Relaxed structures: Pr2O3

The crystal structure of Pr2O3 was changed from P-3m1 to C2/m, P6/mmm or P321. The composition was held, and the atoms and the lattice relaxed within each structure's symmetry.

Pr2O3 (P6/mmm), spin-polarized, relaxed in PBEsol (VASP):
{"group": "P6/mmm", "cell": {"a": 6.117, "c": 3.114}, "sites": [["O", "3f", 0, 0.5, 0], ["Pr", "2d", "1/3", "2/3", 0.5]]}
